Computed properties of Ba4Hf3TiO11 (P4mm)

This crystal was derived from Sr4Ti4O11 (Pm) by replacing 75% of the Ti by Hf in an ordered pattern, then replacing Sr by Ba.

r2SCAN: meta-GGA DFT, gave the structure
PBEsol: plane-wave DFT, relaxed for itself
MACE-MPA-0: machine-learned potential, relaxed for itself

Computing times, on virtual CPUs of a shared AMD EPYC server
Method | k-points | One run
r2SCAN | 6×4×6 | 3.2 min on 2 CPUs
PBEsol | 6×4×6 | 3.3 min on 1 CPU
r2SCAN+rVV10 | 6×4×6 | 93 s on 6 CPUs
HSE06 | 6×4×6 | 2.1 min on 12 CPUs
MACE-MPA-0 | n/a | under 1 s on 1 CPU
PBEsol+DMFT (w2dynamics) | 6×6×4 | not given
One run is the wall time to compute the 19-atom cell from scratch, at fixed geometry with those k-points, plus any analysis of its bands, orbitals and charges, which differs between methods. DMFT's k-points and times are for primitive cells, which can have fewer atoms, and one run covers its bands and all the iterations of its loop.

The density of states is a broadened average over interpolated bands, and can be 20% or more from the value at the Fermi level itself.

The crystal is tetragonal (P4mm). Its primitive cell in POSCAR format:
Ba4Hf3TiO11
1.0
5.8333 0 0
0 8.3513 -0.0004
0 0.0002 5.8333
O Hf Ti Ba
11 3 1 4
Direct
0.9959 0.9992 0.504
0.4959 0.9993 0.004
0.9959 0.5019 0.504
0.7449 0.2535 0.755
0.739 0.7491 0.7609
0.7449 0.2535 0.2531
0.739 0.7491 0.2472
0.2468 0.2535 0.755
0.2527 0.7491 0.7609
0.2468 0.2535 0.2531
0.2528 0.7491 0.2472
0.9959 0.2513 0.504
0.9959 0.7487 0.5041
0.4959 0.2412 0.004
0.4959 0.7531 0.0041
0.9959 0.9929 0.004
0.4959 0.9929 0.5041
0.9959 0.5045 0.004
0.4959 0.5045 0.5041

At 0 K, PBEsol finds no imaginary vibration at the zone centre.

Property | r2SCAN | PBEsol | MACE-MPA-0
Formation energy (eV/atom) | −3.427 | −3.220 | −3.304
Volume per atom (Å³) | 14.96 | 14.71 | 15.41
Bulk modulus (GPa) | n/a | 150 | 134
Density of states within 0.4 eV of E_F (states/eV per atom) | 0.24 | 0.29 | n/a
Shear modulus (GPa) | n/a | 87 | 78

It has no band gap in r2SCAN, and the states at the Fermi level are mainly Ti d. Dynamical mean-field theory (PBEsol+DMFT in w2dynamics; U = 4.6 eV and J = 0.57 eV on Ti d; a static U of 8 eV on O p) describes the paramagnet at 600 K. Such results depend on U and J, and some true Mott insulators stay metals. The paramagnet is a bad metal, in which d electrons of Ti scatter too strongly to form quasiparticles, so it has no mass enhancement. It has unscreened d moments of up to 1.0 μB.